Mo2Cr21C6 (Fm-3m)

The starting structure is Materials Project mp-641573.

Method
VASP relaxed the atoms and the lattice in PBE, with PBE PAW potentials (C, Cr_pv, Mo_pv), a 520 eV cutoff, Gaussian smearing of 0.1 eV and 4×4×4 k-points along the computed cell's own vectors. The spins are collinear and spin–orbit coupling is left out, so no moment has an orbital part. An atom's moment is the part within a sphere round it, so the atoms' moments needn't add up to the cell's.

Computing times, on virtual CPUs of a shared Intel Xeon server
Method | k-points | Work | Runs | Total CPU time
PBE (VASP) | 4×4×4 | 1 cell of 29 atoms, relaxed | 2 | 64 min
A total includes any relaxation, mostly from another method's geometry, and further runs for band edges, spin states, other properties or references, whose cells and meshes can differ.

The PBE formation energy is against the pure elements, each relaxed by the same method, and has no fitted corrections. In a test on known compounds, such values lay typically 0.05 eV per atom from measured enthalpies, and over 0.18 in one case of ten. It doesn't show whether the crystal is stable against other compounds.

Structure
The crystal is cubic, Fm-3m (No. 225), with a = 10.626 Å. These and the sites are of the conventional cell, and the computed one has 29 atoms.

Element | Site | Position | Spin moment in PBE (μB)
C | 24e | 0, 0, 0.2749 | 0.00
Cr | 4a | 0, 0, 0 | 0.18
Cr | 32f | 0.1159, 0.1159, 0.3841 | 0.00
Cr | 48h | 0, 0.1691, 0.1691 | −0.01
Mo | 8c | 1/4, 1/4, 1/4 | 0.00

Results
Property | Method and value
Net spin moment of the 29-atom cell | PBE gives 0.04 μB
Formation energy | PBE gives −0.092 eV/atom
Volume | PBE gives 10.34 Å³ per atom

In PBE the state given has parallel spins, and no gap or one of under 0.1 eV. Its spins started with sizes of 3 μB on Cr. The crystal was relaxed from a start with parallel spins. No other order was tried, so the true one is left open. The relaxation kept the symmetry of the atoms and their starting spins. Any distortions of under 0.02 Å were then averaged out.